Relaxed structures from a DFT study of Cu on W's site in WSe2 (P63/mmc)

They can include metastable forms and reference structures, such as a clean host or a free molecule. Learned potentials proposed many of the starting structures, and made any amorphous part.

A periodic cell (CuSe36W17, charge -1, atomic moments summing to 1.7 μB), relaxed in r2SCAN+rVV10:
54
Lattice="9.9001 0 0 4.95 8.5737 0 0 0 13.1509" pbc="T T T"
Se 1.719 0.9 1.634
Se 4.953 0.933 1.582
Se 3.283 3.814 1.643
Se 6.618 3.827 1.635
Se 4.959 6.7 1.633
Se 8.293 6.669 1.577
Se 11.528 6.684 1.574
Se 8.207 0.939 1.651
Se 9.896 3.832 1.687
Cu 9.836 1.761 3.281
W 3.378 1.889 3.281
W 6.513 1.913 3.282
W 4.951 4.779 3.283
W 11.557 4.849 3.284
W 8.224 4.852 3.302
W 6.686 7.558 3.274
W 9.908 7.618 3.285
W 13.135 7.559 3.281
Se 1.707 0.918 4.91
Se 8.227 0.948 4.891
Se 3.283 3.81 4.92
Se 6.606 3.825 4.944
Se 9.885 3.878 4.936
Se 4.963 6.704 4.927
Se 4.952 0.934 4.984
Se 8.282 6.695 4.995
Se 11.53 6.681 4.994
Se 3.298 1.907 8.198
Se 6.6 1.906 8.198
Se 9.901 1.907 8.197
Se 4.948 4.766 8.199
Se 8.251 4.764 8.194
Se 11.548 4.763 8.194
Se 6.599 7.624 8.198
Se 9.9 7.626 8.202
Se 13.2 7.625 8.197
W 1.657 0.96 9.861
W 4.955 0.964 9.862
W 8.257 0.96 9.86
W 3.303 3.817 9.86
W 6.607 3.818 9.859
W 9.906 3.82 9.859
W 4.956 6.677 9.86
W 8.253 6.673 9.86
W 11.559 6.672 9.859
Se 3.297 1.906 11.526
Se 6.602 1.907 11.523
Se 9.9 1.908 11.523
Se 4.949 4.764 11.52
Se 8.251 4.762 11.523
Se 11.548 4.762 11.524
Se 6.601 7.623 11.524
Se 9.902 7.62 11.518
Se 13.2 7.623 11.522

A periodic cell (CuSe36W17, charge -4, atomic moments summing to 0.8 μB), relaxed in r2SCAN+rVV10:
54
Lattice="9.9001 0 0 4.95 8.5737 0 0 0 13.1509" pbc="T T T"
Se 4.998 0.899 1.527
Se 6.632 3.805 1.645
Se 8.307 6.669 1.607
Se 11.564 6.681 1.581
Se 1.743 0.919 1.683
Se 8.226 0.945 1.685
Se 3.286 3.772 1.675
Se 9.915 3.826 1.658
Se 4.988 6.647 1.656
Cu 9.934 1.162 3.319
W 3.479 1.809 3.304
W 6.473 1.874 3.299
W 4.966 4.735 3.3
W 8.282 4.818 3.283
W 11.542 4.851 3.291
W 6.701 7.533 3.307
W 13.155 7.512 3.311
W 9.939 7.627 3.298
Se 1.762 0.905 4.941
Se 8.214 0.935 4.923
Se 3.281 3.773 4.919
Se 6.644 3.81 4.935
Se 9.92 3.763 4.873
Se 4.987 6.631 4.962
Se 8.314 6.649 4.987
Se 11.553 6.664 5.021
Se 5.002 0.895 5.074
Se 3.296 1.904 8.207
Se 6.604 1.898 8.208
Se 9.902 1.911 8.216
Se 4.948 4.761 8.209
Se 8.248 4.76 8.201
Se 11.546 4.757 8.198
Se 6.596 7.612 8.205
Se 9.902 7.619 8.217
Se 13.195 7.622 8.201
W 1.662 0.944 9.876
W 4.952 0.966 9.879
W 8.253 0.951 9.878
W 3.297 3.813 9.88
W 6.607 3.809 9.878
W 9.902 3.832 9.882
W 4.949 6.676 9.88
W 8.245 6.662 9.879
W 11.563 6.658 9.879
Se 9.903 1.908 11.541
Se 9.902 7.619 11.542
Se 3.295 1.902 11.554
Se 6.604 1.899 11.554
Se 4.949 4.762 11.551
Se 8.243 4.761 11.557
Se 11.547 4.759 11.56
Se 6.598 7.617 11.553
Se 13.195 7.624 11.553

A periodic cell (CuSe36W17, charge -4, atomic moments summing to 0.9 μB), relaxed in r2SCAN+rVV10:
54
Lattice="9.9001 0 0 4.95 8.5737 0 0 0 13.1509" pbc="T T T"
Se 1.744 0.896 1.619
Se 4.996 0.939 1.604
Se 6.594 3.838 1.631
Se 8.3 6.675 1.594
Se 11.553 6.703 1.554
Se 8.293 0.981 1.72
Se 3.27 3.805 1.67
Se 9.892 3.862 1.66
Se 4.969 6.715 1.679
W 3.385 1.853 3.298
W 6.532 1.939 3.297
Cu 10.168 1.892 3.292
W 4.946 4.775 3.298
W 8.212 4.839 3.292
W 11.534 4.899 3.292
W 6.722 7.575 3.305
W 9.941 7.599 3.299
W 13.102 7.554 3.309
Se 8.284 0.969 4.894
Se 3.265 3.806 4.92
Se 9.894 3.841 4.921
Se 4.97 6.707 4.935
Se 1.754 0.888 4.99
Se 4.992 0.94 4.996
Se 6.598 3.84 4.956
Se 8.305 6.664 5.001
Se 11.541 6.688 5.045
Se 3.295 1.902 8.163
Se 6.605 1.899 8.165
Se 9.9 1.91 8.181
Se 4.946 4.768 8.181
Se 8.25 4.763 8.163
Se 11.543 4.762 8.163
Se 6.597 7.622 8.168
Se 9.896 7.627 8.182
Se 13.194 7.634 8.157
W 1.666 0.95 9.842
W 4.953 0.973 9.845
W 8.247 0.951 9.843
W 3.291 3.809 9.842
W 6.612 3.807 9.841
W 9.899 3.834 9.845
W 4.944 6.689 9.844
W 8.242 6.663 9.843
W 11.565 6.669 9.841
Se 3.294 1.904 11.522
Se 6.607 1.9 11.524
Se 9.9 1.91 11.505
Se 4.945 4.764 11.502
Se 8.246 4.761 11.52
Se 11.545 4.764 11.519
Se 6.599 7.624 11.518
Se 9.899 7.62 11.503
Se 13.193 7.632 11.523

A periodic cell (CuSe76W37, charge -3, atomic moments summing to 1.6 μB), relaxed in r2SCAN+rVV10:
114
Lattice="-11.5501 -8.5737 0 -13.2001 5.7158 0 -6.6001 0 -13.1509" pbc="T T T"
Se -16.367 -7.695 -11.604
Se -26.343 -1.932 -11.558
Se -9.958 -1.94 -11.559
Se -11.588 0.931 -11.553
Se -8.377 0.895 -11.605
Se -16.447 3.775 -11.563
Se -24.719 -4.771 -11.514
Se -14.921 -4.76 -11.471
Se -21.408 -4.744 -11.486
Se -23.082 -1.901 -11.509
Se -19.792 -1.879 -11.503
Se -16.518 -1.874 -11.514
Se -13.231 -1.92 -11.512
Se -24.781 0.941 -11.516
Se -21.467 0.963 -11.527
Se -18.151 0.964 -11.518
Se -14.847 0.952 -11.52
Se -19.805 3.802 -11.55
Se -18.157 -4.862 -11.284
Cu -18.14 -7.3 -10.057
W -14.74 -6.714 -9.876
W -26.385 -3.819 -9.867
W -24.747 -0.968 -9.852
W -11.568 -0.96 -9.865
W -8.316 -1.024 -9.908
W -23.132 1.91 -9.862
W -19.812 1.923 -9.872
W -16.483 1.919 -9.86
W -13.194 1.887 -9.855
W -10.002 1.903 -9.873
W -18.087 4.683 -9.909
W -23.079 -3.805 -9.845
W -13.225 -3.82 -9.847
W -19.812 -3.722 -9.789
W -16.536 -3.7 -9.792
W -21.445 -0.916 -9.849
W -18.147 -0.917 -9.833
W -14.865 -0.932 -9.847
Se -16.499 -7.607 -8.307
Se -8.235 0.984 -8.321
Se -21.443 -4.777 -8.187
Se -14.89 -4.792 -8.209
Se -11.567 -4.769 -8.191
Se -26.369 -1.935 -8.17
Se -23.089 -1.896 -8.187
Se -13.214 -1.913 -8.192
Se -9.921 -1.907 -8.193
Se -19.814 -1.825 -8.15
Se -11.568 0.929 -8.175
Se -21.462 0.988 -8.196
Se -18.159 0.999 -8.194
Se -14.847 0.969 -8.186
Se -19.806 3.839 -8.242
Se -16.484 3.813 -8.189
Se -13.188 3.804 -8.198
Se -18.159 -4.609 -8.084
Se -16.497 -1.822 -8.139
Se -18.147 -6.664 -4.958
Se -14.848 -6.665 -4.952
Se -19.8 -3.807 -4.956
Se -16.496 -3.808 -4.956
Se -8.25 -0.948 -4.956
Se -4.949 -0.947 -4.956
Se -19.802 1.907 -4.951
Se -9.896 1.907 -4.955
Se -11.548 -6.666 -4.944
Se -23.098 -3.806 -4.948
Se -13.198 -3.81 -4.947
Se -9.901 -3.809 -4.946
Se -18.15 -0.951 -4.949
Se -14.845 -0.952 -4.946
Se -11.549 -0.953 -4.948
Se -21.452 -0.949 -4.945
Se -16.499 1.908 -4.949
Se -13.198 1.908 -4.949
Se -14.848 4.768 -4.949
W -13.2 -7.618 -3.279
W -21.448 -4.76 -3.283
W -18.148 -4.757 -3.291
W -14.848 -4.759 -3.281
W -11.55 -4.761 -3.277
W -8.251 -4.76 -3.28
W -23.099 -1.903 -3.276
W -19.801 -1.904 -3.283
W -16.498 -1.906 -3.284
W -13.197 -1.907 -3.279
W -9.897 -1.904 -3.282
W -6.599 -1.901 -3.287
W -18.15 0.956 -3.284
W -14.848 0.955 -3.283
W -11.547 0.954 -3.285
W -8.247 0.955 -3.289
W -4.948 0.956 -3.287
W -16.5 3.815 -3.285
W -13.198 3.812 -3.284
Se -14.851 -6.666 -1.615
Se -11.55 -6.666 -1.607
Se -23.098 -3.811 -1.614
Se -19.797 -3.809 -1.618
Se -16.5 -3.809 -1.616
Se -13.196 -3.811 -1.607
Se -9.902 -3.808 -1.608
Se -6.6 -3.805 -1.617
Se -18.148 -0.95 -1.619
Se -14.849 -0.951 -1.616
Se -11.547 -0.95 -1.615
Se -21.447 -0.949 -1.612
Se -8.246 -0.949 -1.62
Se -4.95 -0.948 -1.62
Se -16.499 1.908 -1.62
Se -13.197 1.906 -1.616
Se -9.896 1.906 -1.621
Se -6.598 1.911 -1.623
Se -14.85 4.764 -1.615

A periodic cell (CuSe76W37, charge -1, atomic moments summing to 1.6 μB), relaxed in r2SCAN+rVV10:
114
Lattice="-11.5501 -8.5737 0 -13.2001 5.7158 0 -6.6001 0 -13.1509" pbc="T T T"
Se -16.357 -7.698 -11.621
Se -9.947 -1.954 -11.564
Se -26.343 -1.93 -11.552
Se -11.587 0.925 -11.559
Se -8.377 0.87 -11.611
Se -19.793 3.801 -11.559
Se -16.436 3.766 -11.567
Se -24.708 -4.772 -11.527
Se -21.389 -4.758 -11.491
Se -14.886 -4.76 -11.484
Se -23.071 -1.91 -11.522
Se -19.775 -1.898 -11.508
Se -16.503 -1.906 -11.504
Se -13.216 -1.924 -11.524
Se -24.763 0.936 -11.526
Se -18.138 0.948 -11.529
Se -14.839 0.943 -11.53
Se -21.448 0.951 -11.537
Se -18.136 -4.884 -11.298
Cu -18.156 -7.183 -10.083
W -14.749 -6.687 -9.875
W -26.373 -3.827 -9.875
W -23.069 -3.813 -9.855
W -13.202 -3.822 -9.85
W -24.73 -0.968 -9.861
W -11.558 -0.968 -9.874
W -8.308 -1.01 -9.918
W -21.438 -0.932 -9.857
W -14.843 -0.94 -9.854
W -23.11 1.894 -9.872
W -19.794 1.913 -9.883
W -16.48 1.904 -9.868
W -13.19 1.894 -9.866
W -9.976 1.88 -9.887
W -18.077 4.709 -9.923
W -19.776 -3.737 -9.785
W -16.492 -3.741 -9.777
W -18.139 -0.932 -9.838
Se -16.507 -7.594 -8.338
Se -8.242 0.958 -8.306
Se -19.791 3.841 -8.259
Se -21.427 -4.79 -8.198
Se -14.843 -4.789 -8.185
Se -11.543 -4.776 -8.197
Se -26.359 -1.936 -8.19
Se -23.077 -1.905 -8.194
Se -13.197 -1.912 -8.195
Se -9.908 -1.92 -8.207
Se -19.802 -1.831 -8.154
Se -16.478 -1.835 -8.151
Se -11.561 0.925 -8.192
Se -21.442 0.976 -8.205
Se -18.148 0.987 -8.2
Se -14.837 0.963 -8.195
Se -16.477 3.809 -8.205
Se -13.175 3.802 -8.203
Se -18.139 -4.594 -8.068
Se -18.15 -6.666 -4.96
Se -14.85 -6.668 -4.956
Se -11.55 -6.669 -4.95
Se -23.099 -3.809 -4.954
Se -19.802 -3.809 -4.957
Se -16.497 -3.809 -4.956
Se -13.199 -3.811 -4.951
Se -9.902 -3.811 -4.953
Se -21.452 -0.951 -4.951
Se -18.149 -0.953 -4.954
Se -14.847 -0.954 -4.951
Se -11.55 -0.954 -4.952
Se -8.251 -0.951 -4.959
Se -4.951 -0.949 -4.961
Se -19.802 1.907 -4.956
Se -16.5 1.905 -4.955
Se -13.199 1.905 -4.954
Se -9.898 1.905 -4.957
Se -14.85 4.765 -4.955
W -13.201 -7.621 -3.288
W -21.45 -4.763 -3.29
W -18.149 -4.76 -3.295
W -14.849 -4.762 -3.288
W -11.55 -4.764 -3.286
W -8.251 -4.761 -3.29
W -23.1 -1.905 -3.286
W -19.801 -1.905 -3.29
W -16.498 -1.906 -3.289
W -13.198 -1.907 -3.286
W -9.899 -1.906 -3.29
W -6.6 -1.903 -3.294
W -18.151 0.954 -3.292
W -14.849 0.953 -3.29
W -11.549 0.952 -3.291
W -8.248 0.952 -3.294
W -4.951 0.954 -3.293
W -16.502 3.812 -3.294
W -13.2 3.81 -3.292
Se -14.852 -6.668 -1.626
Se -11.551 -6.668 -1.62
Se -23.1 -3.813 -1.626
Se -19.799 -3.81 -1.628
Se -16.499 -3.811 -1.625
Se -13.197 -3.813 -1.619
Se -9.902 -3.811 -1.62
Se -6.601 -3.808 -1.627
Se -18.149 -0.951 -1.627
Se -14.849 -0.953 -1.624
Se -11.548 -0.953 -1.624
Se -8.249 -0.952 -1.628
Se -4.951 -0.952 -1.63
Se -21.448 -0.949 -1.625
Se -16.501 1.906 -1.629
Se -13.199 1.906 -1.627
Se -9.898 1.904 -1.629
Se -6.6 1.908 -1.63
Se -14.851 4.761 -1.628

A periodic cell (CuSe76W37, charge +1), relaxed in r2SCAN+rVV10:
114
Lattice="-11.5501 -8.5737 0 -13.2001 5.7158 0 -6.6001 0 -13.1509" pbc="T T T"
Se -16.303 -7.737 -11.675
Se -8.43 0.855 -11.657
Se -9.979 -1.968 -11.573
Se -11.589 0.938 -11.551
Se -16.419 3.745 -11.578
Se -19.804 3.804 -11.584
Se -24.709 -4.757 -11.52
Se -21.401 -4.742 -11.464
Se -14.898 -4.75 -11.462
Se -26.351 -1.92 -11.547
Se -23.084 -1.901 -11.505
Se -19.786 -1.908 -11.475
Se -16.519 -1.915 -11.476
Se -13.229 -1.92 -11.514
Se -24.777 0.944 -11.513
Se -21.461 0.948 -11.531
Se -18.149 0.94 -11.525
Se -14.847 0.941 -11.521
Se -18.153 -4.906 -11.277
Cu -18.136 -7.177 -10.168
W -8.344 -0.979 -9.963
W -18.056 4.732 -9.967
W -14.752 -6.673 -9.861
W -26.385 -3.826 -9.873
W -11.565 -0.962 -9.87
W -23.114 1.899 -9.863
W -19.806 1.921 -9.889
W -16.497 1.902 -9.863
W -13.2 1.908 -9.859
W -9.998 1.907 -9.861
W -23.082 -3.801 -9.83
W -13.216 -3.812 -9.831
W -24.742 -0.955 -9.847
W -21.453 -0.927 -9.838
W -18.151 -0.925 -9.818
W -14.85 -0.94 -9.838
W -19.795 -3.744 -9.737
W -16.512 -3.747 -9.737
Se -16.545 -7.554 -8.403
Se -8.212 1.026 -8.393
Se -19.803 3.886 -8.304
Se -14.845 -4.78 -8.153
Se -11.548 -4.763 -8.182
Se -26.365 -1.935 -8.183
Se -23.092 -1.888 -8.171
Se -13.2 -1.898 -8.18
Se -9.902 -1.896 -8.208
Se -11.586 0.931 -8.185
Se -21.444 0.995 -8.194
Se -18.166 1.006 -8.189
Se -14.848 0.973 -8.187
Se -16.498 3.82 -8.209
Se -13.196 3.81 -8.189
Se -21.456 -4.775 -8.15
Se -19.819 -1.813 -8.13
Se -16.484 -1.82 -8.129
Se -18.154 -4.571 -8.029
Se -18.149 -6.665 -4.954
Se -14.851 -6.668 -4.954
Se -11.551 -6.668 -4.951
Se -23.098 -3.809 -4.953
Se -19.8 -3.807 -4.953
Se -16.497 -3.806 -4.951
Se -13.199 -3.809 -4.951
Se -9.902 -3.808 -4.955
Se -18.148 -0.952 -4.952
Se -11.55 -0.952 -4.951
Se -21.451 -0.95 -4.953
Se -8.25 -0.948 -4.957
Se -4.951 -0.946 -4.959
Se -19.8 1.911 -4.958
Se -16.5 1.906 -4.956
Se -13.2 1.905 -4.954
Se -9.897 1.902 -4.955
Se -14.851 4.765 -4.954
Se -14.848 -0.953 -4.949
W -13.2 -7.62 -3.289
W -21.448 -4.763 -3.292
W -18.147 -4.759 -3.291
W -14.847 -4.76 -3.289
W -11.549 -4.762 -3.288
W -8.249 -4.757 -3.295
W -23.099 -1.903 -3.288
W -19.798 -1.901 -3.291
W -16.497 -1.903 -3.287
W -13.198 -1.905 -3.286
W -9.898 -1.903 -3.291
W -6.6 -1.901 -3.294
W -18.15 0.956 -3.293
W -14.849 0.954 -3.29
W -11.549 0.953 -3.29
W -8.247 0.954 -3.29
W -4.951 0.956 -3.29
W -16.502 3.812 -3.295
W -13.199 3.811 -3.294
Se -14.852 -6.665 -1.629
Se -11.55 -6.668 -1.624
Se -23.099 -3.813 -1.631
Se -19.799 -3.808 -1.629
Se -16.498 -3.809 -1.624
Se -13.197 -3.811 -1.622
Se -9.9 -3.81 -1.626
Se -6.602 -3.807 -1.63
Se -14.848 -0.951 -1.623
Se -11.548 -0.953 -1.625
Se -8.249 -0.953 -1.628
Se -4.951 -0.952 -1.631
Se -21.447 -0.945 -1.632
Se -18.15 -0.949 -1.627
Se -16.502 1.907 -1.631
Se -13.2 1.907 -1.629
Se -9.899 1.905 -1.629
Se -6.6 1.909 -1.627
Se -14.852 4.76 -1.631

A periodic cell (CuSe76W37, charge -2, atomic moments summing to 2.5 μB), relaxed in r2SCAN+rVV10:
114
Lattice="-11.5501 -8.5737 0 -13.2001 5.7158 0 -6.6001 0 -13.1509" pbc="T T T"
Se -16.356 -7.699 -11.617
Se -26.346 -1.934 -11.562
Se -9.971 -1.947 -11.56
Se -8.387 0.896 -11.597
Se -16.452 3.766 -11.564
Se -24.729 -4.773 -11.52
Se -14.918 -4.759 -11.478
Se -21.43 -4.744 -11.496
Se -23.089 -1.904 -11.514
Se -19.799 -1.906 -11.496
Se -16.528 -1.892 -11.511
Se -13.24 -1.921 -11.519
Se -24.785 0.939 -11.521
Se -14.86 0.944 -11.525
Se -11.598 0.933 -11.55
Se -21.47 0.957 -11.532
Se -18.163 0.954 -11.522
Se -19.816 3.816 -11.547
Se -18.161 -4.876 -11.308
Cu -18.148 -7.216 -10.07
W -14.743 -6.708 -9.882
W -26.39 -3.822 -9.871
W -13.227 -3.819 -9.85
W -24.752 -0.968 -9.856
W -11.581 -0.965 -9.868
W -8.342 -0.993 -9.913
W -21.452 -0.923 -9.852
W -14.873 -0.94 -9.85
W -23.131 1.899 -9.866
W -19.821 1.921 -9.877
W -16.5 1.905 -9.863
W -13.212 1.887 -9.859
W -10.01 1.92 -9.869
W -18.081 4.71 -9.916
W -23.094 -3.808 -9.847
W -19.84 -3.761 -9.783
W -16.539 -3.725 -9.789
W -18.156 -0.929 -9.836
Se -16.503 -7.604 -8.317
Se -8.254 0.988 -8.321
Se -19.815 3.857 -8.258
Se -21.471 -4.774 -8.17
Se -14.884 -4.792 -8.205
Se -11.57 -4.771 -8.194
Se -26.373 -1.937 -8.175
Se -23.097 -1.896 -8.189
Se -13.223 -1.913 -8.193
Se -9.932 -1.912 -8.199
Se -19.822 -1.845 -8.158
Se -11.584 0.929 -8.182
Se -21.465 0.983 -8.198
Se -18.173 0.991 -8.196
Se -14.861 0.961 -8.189
Se -16.491 3.807 -8.198
Se -13.201 3.801 -8.198
Se -18.165 -4.622 -8.083
Se -16.506 -1.835 -8.145
Se -18.148 -6.666 -4.959
Se -14.849 -6.667 -4.953
Se -23.1 -3.808 -4.951
Se -19.8 -3.809 -4.957
Se -16.497 -3.81 -4.957
Se -18.15 -0.953 -4.952
Se -11.55 -0.955 -4.95
Se -8.251 -0.951 -4.957
Se -4.95 -0.949 -4.958
Se -19.802 1.907 -4.953
Se -16.5 1.906 -4.952
Se -13.199 1.906 -4.951
Se -9.898 1.905 -4.956
Se -14.85 4.765 -4.951
Se -11.549 -6.668 -4.947
Se -13.199 -3.812 -4.95
Se -9.902 -3.811 -4.949
Se -21.452 -0.952 -4.949
Se -14.846 -0.954 -4.949
W -13.201 -7.62 -3.283
W -21.449 -4.763 -3.288
W -18.149 -4.76 -3.293
W -14.849 -4.761 -3.285
W -11.55 -4.763 -3.282
W -8.251 -4.761 -3.286
W -23.1 -1.905 -3.281
W -19.801 -1.906 -3.287
W -16.499 -1.907 -3.287
W -13.198 -1.908 -3.283
W -9.898 -1.906 -3.286
W -6.6 -1.903 -3.29
W -18.151 0.954 -3.288
W -14.849 0.953 -3.286
W -11.549 0.952 -3.288
W -8.248 0.953 -3.291
W -4.95 0.954 -3.29
W -16.501 3.812 -3.289
W -13.2 3.81 -3.287
Se -14.852 -6.667 -1.621
Se -11.55 -6.668 -1.614
Se -23.099 -3.813 -1.62
Se -19.798 -3.811 -1.624
Se -16.501 -3.811 -1.621
Se -13.197 -3.813 -1.613
Se -9.902 -3.81 -1.615
Se -6.601 -3.808 -1.622
Se -21.448 -0.95 -1.619
Se -18.149 -0.952 -1.624
Se -14.849 -0.954 -1.621
Se -11.548 -0.952 -1.62
Se -8.248 -0.951 -1.624
Se -4.951 -0.951 -1.625
Se -16.501 1.906 -1.624
Se -13.198 1.905 -1.622
Se -9.898 1.904 -1.625
Se -6.6 1.909 -1.626
Se -14.851 4.762 -1.621

A periodic cell (CuSe76W37, atomic moments summing to 0.8 μB), relaxed in r2SCAN+rVV10:
114
Lattice="-11.5501 -8.5737 0 -13.2001 5.7158 0 -6.6001 0 -13.1509" pbc="T T T"
Se -16.351 -7.694 -11.606
Se -9.968 -1.953 -11.566
Se -11.602 0.938 -11.553
Se -8.407 0.883 -11.614
Se -16.434 3.763 -11.564
Se -24.721 -4.761 -11.52
Se -21.418 -4.736 -11.496
Se -14.884 -4.747 -11.475
Se -26.35 -1.916 -11.544
Se -23.081 -1.895 -11.517
Se -19.784 -1.909 -11.489
Se -16.515 -1.916 -11.487
Se -13.227 -1.915 -11.516
Se -24.769 0.947 -11.516
Se -14.852 0.944 -11.521
Se -21.452 0.959 -11.534
Se -18.149 0.951 -11.522
Se -19.8 3.832 -11.548
Se -18.144 -4.911 -11.3
Cu -18.149 -7.169 -10.083
W -14.745 -6.663 -9.858
W -26.384 -3.818 -9.867
W -24.735 -0.957 -9.852
W -11.565 -0.96 -9.867
W -8.35 -0.97 -9.924
W -21.447 -0.923 -9.85
W -23.108 1.903 -9.865
W -19.803 1.926 -9.879
W -16.495 1.907 -9.86
W -13.203 1.902 -9.858
W -9.996 1.92 -9.885
W -18.05 4.742 -9.921
W -23.083 -3.796 -9.846
W -19.806 -3.764 -9.768
W -16.5 -3.762 -9.759
W -13.208 -3.808 -9.838
W -18.148 -0.93 -9.828
W -14.854 -0.94 -9.843
Se -16.488 -7.593 -8.32
Se -8.239 0.987 -8.327
Se -19.802 3.88 -8.275
Se -21.459 -4.773 -8.173
Se -14.839 -4.773 -8.16
Se -11.545 -4.764 -8.188
Se -26.359 -1.927 -8.177
Se -23.085 -1.89 -8.181
Se -13.203 -1.898 -8.183
Se -9.918 -1.907 -8.199
Se -19.814 -1.838 -8.153
Se -11.569 0.939 -8.186
Se -21.444 0.989 -8.196
Se -18.163 0.995 -8.191
Se -14.849 0.967 -8.185
Se -16.48 3.811 -8.194
Se -13.189 3.812 -8.194
Se -18.157 -4.615 -8.058
Se -16.491 -1.839 -8.142
Se -18.15 -6.666 -4.954
Se -14.85 -6.668 -4.951
Se -19.801 -3.809 -4.951
Se -16.497 -3.809 -4.951
Se -8.251 -0.95 -4.954
Se -4.951 -0.949 -4.955
Se -19.801 1.908 -4.952
Se -16.5 1.905 -4.951
Se -9.898 1.904 -4.951
Se -11.549 -6.669 -4.946
Se -23.099 -3.809 -4.949
Se -13.198 -3.811 -4.947
Se -9.901 -3.81 -4.949
Se -21.451 -0.951 -4.948
Se -18.149 -0.953 -4.949
Se -14.847 -0.954 -4.947
Se -11.549 -0.954 -4.948
Se -13.199 1.905 -4.95
Se -14.85 4.764 -4.95
W -13.2 -7.621 -3.284
W -21.449 -4.764 -3.286
W -18.149 -4.761 -3.289
W -14.848 -4.761 -3.285
W -11.549 -4.764 -3.283
W -8.251 -4.76 -3.287
W -23.1 -1.905 -3.282
W -19.8 -1.905 -3.286
W -16.498 -1.905 -3.285
W -13.198 -1.907 -3.282
W -9.899 -1.906 -3.285
W -6.601 -1.903 -3.289
W -18.151 0.954 -3.288
W -14.849 0.953 -3.286
W -11.549 0.952 -3.286
W -8.248 0.952 -3.287
W -4.951 0.954 -3.288
W -16.502 3.811 -3.289
W -13.2 3.81 -3.287
Se -14.852 -6.667 -1.623
Se -11.55 -6.668 -1.617
Se -23.099 -3.813 -1.622
Se -19.798 -3.81 -1.623
Se -16.499 -3.81 -1.621
Se -13.197 -3.812 -1.616
Se -9.901 -3.811 -1.618
Se -6.601 -3.808 -1.623
Se -18.149 -0.951 -1.623
Se -14.849 -0.953 -1.62
Se -11.548 -0.953 -1.62
Se -8.249 -0.953 -1.623
Se -4.951 -0.952 -1.626
Se -21.448 -0.949 -1.623
Se -16.501 1.905 -1.625
Se -13.199 1.906 -1.622
Se -9.898 1.904 -1.623
Se -6.6 1.908 -1.625
Se -14.852 4.761 -1.624

A periodic cell (CuSe76W37, charge -1, atomic moments summing to 1.6 μB), relaxed in r2SCAN+rVV10:
114
Lattice="-11.5501 -8.5737 0 -13.2001 5.7158 0 -6.6001 0 -13.1509" pbc="T T T"
Se -21.465 -4.751 -11.554
Se -18.155 -4.567 -11.606
Se -19.824 -1.81 -11.561
Se -16.508 -1.815 -11.564
Se -11.628 0.937 -11.556
Se -8.387 0.875 -11.596
Se -24.763 -4.753 -11.527
Se -14.889 -4.802 -11.479
Se -26.4 -1.914 -11.512
Se -23.106 -1.887 -11.533
Se -13.238 -1.917 -11.523
Se -9.959 -1.928 -11.543
Se -24.779 0.949 -11.52
Se -21.467 0.994 -11.519
Se -18.168 1.007 -11.516
Se -14.871 0.978 -11.525
Se -16.513 3.842 -11.489
Se -19.787 3.859 -11.483
Se -16.594 -7.554 -11.324
Cu -18.626 -6.353 -10.055
W -23.103 -3.802 -9.878
W -13.223 -3.816 -9.852
W -19.826 -3.705 -9.918
W -16.5 -3.675 -9.887
W -24.745 -0.953 -9.855
W -11.591 -0.955 -9.868
W -8.323 -1.018 -9.866
W -21.464 -0.92 -9.868
W -18.165 -0.908 -9.87
W -14.873 -0.925 -9.862
W -23.139 1.908 -9.855
W -13.221 1.913 -9.862
W -9.987 1.881 -9.91
W -14.799 -6.727 -9.79
W -26.383 -3.806 -9.836
W -19.818 1.94 -9.843
W -16.501 1.919 -9.848
W -18.13 4.744 -9.774
Se -21.427 -4.765 -8.253
Se -18.147 -4.72 -8.299
Se -8.242 0.955 -8.333
Se -14.901 -4.757 -8.209
Se -11.574 -4.766 -8.187
Se -23.087 -1.905 -8.202
Se -19.813 -1.868 -8.207
Se -13.232 -1.904 -8.197
Se -9.959 -1.914 -8.184
Se -16.523 -1.843 -8.18
Se -21.475 0.973 -8.192
Se -18.167 0.98 -8.19
Se -14.854 0.963 -8.188
Se -11.577 0.952 -8.2
Se -19.83 3.835 -8.167
Se -16.462 3.788 -8.155
Se -13.173 3.813 -8.192
Se -16.375 -7.676 -8.078
Se -26.335 -1.921 -8.15
Se -18.149 -6.669 -4.955
Se -14.846 -6.669 -4.952
Se -19.8 -3.812 -4.952
Se -16.501 -3.812 -4.953
Se -14.85 -0.954 -4.95
Se -11.549 -0.953 -4.951
Se -8.25 -0.951 -4.954
Se -4.949 -0.955 -4.954
Se -16.5 1.904 -4.951
Se -9.898 1.906 -4.954
Se -11.548 -6.668 -4.944
Se -23.098 -3.809 -4.949
Se -13.199 -3.813 -4.949
Se -9.9 -3.813 -4.947
Se -21.451 -0.955 -4.948
Se -18.152 -0.955 -4.949
Se -19.8 1.903 -4.949
Se -13.198 1.907 -4.95
Se -14.848 4.764 -4.948
W -13.199 -7.62 -3.283
W -21.449 -4.762 -3.287
W -18.149 -4.763 -3.289
W -14.849 -4.763 -3.287
W -11.548 -4.762 -3.282
W -8.248 -4.765 -3.285
W -23.097 -1.905 -3.282
W -19.8 -1.906 -3.285
W -16.5 -1.906 -3.288
W -13.199 -1.905 -3.288
W -9.897 -1.904 -3.288
W -6.598 -1.905 -3.288
W -18.149 0.952 -3.287
W -14.848 0.953 -3.288
W -11.547 0.955 -3.288
W -8.248 0.954 -3.29
W -4.947 0.952 -3.292
W -16.499 3.81 -3.288
W -13.195 3.812 -3.286
Se -14.853 -6.669 -1.623
Se -11.549 -6.669 -1.616
Se -23.098 -3.809 -1.617
Se -19.8 -3.813 -1.623
Se -16.501 -3.812 -1.624
Se -13.202 -3.809 -1.622
Se -9.897 -3.809 -1.622
Se -6.6 -3.812 -1.623
Se -21.45 -0.956 -1.616
Se -18.15 -0.955 -1.623
Se -14.851 -0.953 -1.626
Se -11.549 -0.952 -1.625
Se -8.248 -0.951 -1.626
Se -4.949 -0.953 -1.625
Se -16.499 1.904 -1.624
Se -13.198 1.906 -1.624
Se -9.898 1.906 -1.624
Se -6.598 1.904 -1.627
Se -14.849 4.761 -1.623
